Relaxed structures: Sc2CuS

In Sc2CuS, every Cu atom was replaced by Mn, Zn or Au. Each began in the structure of Sc2CuS, and the atoms and the lattice relaxed within its symmetry.

Sc2CuS (Cmcm), relaxed in r2SCAN (VASP):
{"group": "Cmcm", "cell": {"a": 3.652, "b": 20.964, "c": 3.726}, "sites": [["Cu", "4c", 0, 0.4601, 0.75], ["S", "4c", 0, 0.1922, 0.75], ["Sc", "4c", 0, 0.0696, 0.75], ["Sc", "4c", 0, 0.316, 0.75]]}

Sc2CuS (Cmcm), relaxed in PBEsol (VASP):
{"group": "Cmcm", "cell": {"a": 3.603, "b": 20.767, "c": 3.693}, "sites": [["Cu", "4c", 0, 0.4603, 0.75], ["S", "4c", 0, 0.1917, 0.75], ["Sc", "4c", 0, 0.0702, 0.75], ["Sc", "4c", 0, 0.314, 0.75]]}

Sc2MnS (Cmcm), relaxed in PBEsol (VASP):
{"group": "Cmcm", "cell": {"a": 3.744, "b": 20.6, "c": 3.552}, "sites": [["Mn", "4c", 0, 0.4714, 0.25], ["S", "4c", 0, 0.1934, 0.25], ["Sc", "4c", 0, 0.0695, 0.25], ["Sc", "4c", 0, 0.3181, 0.25]]}

Sc2ZnS (Cmcm), relaxed in PBEsol (VASP):
{"group": "Cmcm", "cell": {"a": 3.648, "b": 20.748, "c": 3.798}, "sites": [["S", "4c", 0, 0.1928, 0.75], ["Sc", "4c", 0, 0.0727, 0.75], ["Sc", "4c", 0, 0.3149, 0.75], ["Zn", "4c", 0, 0.4598, 0.75]]}

Sc2AuS (Cmcm), unstable to distortion according to a learned potential, relaxed in PBEsol (VASP):
{"group": "Cmcm", "cell": {"a": 3.613, "b": 21.09, "c": 3.911}, "sites": [["Au", "4c", 0, 0.4527, 0.75], ["S", "4c", 0, 0.1927, 0.75], ["Sc", "4c", 0, 0.0732, 0.75], ["Sc", "4c", 0, 0.313, 0.75]]}

Sc2AuS (Cmcm), held on the lattice of Sc2CuS, relaxed in r2SCAN (VASP):
{"group": "Cmcm", "cell": {"a": 3.652, "b": 20.961, "c": 3.726}, "sites": [["Au", "4c", 0, 0.4513, 0.75], ["S", "4c", 0, 0.1932, 0.75], ["Sc", "4c", 0, 0.0736, 0.75], ["Sc", "4c", 0, 0.3139, 0.75]]}

Sc2AuS (Cmcm), held on the lattice of Sc2CuS, relaxed in PBEsol (VASP):
{"group": "Cmcm", "cell": {"a": 3.602, "b": 20.767, "c": 3.693}, "sites": [["Au", "4c", 0, 0.4519, 0.75], ["S", "4c", 0, 0.1933, 0.75], ["Sc", "4c", 0, 0.075, 0.75], ["Sc", "4c", 0, 0.3127, 0.75]]}
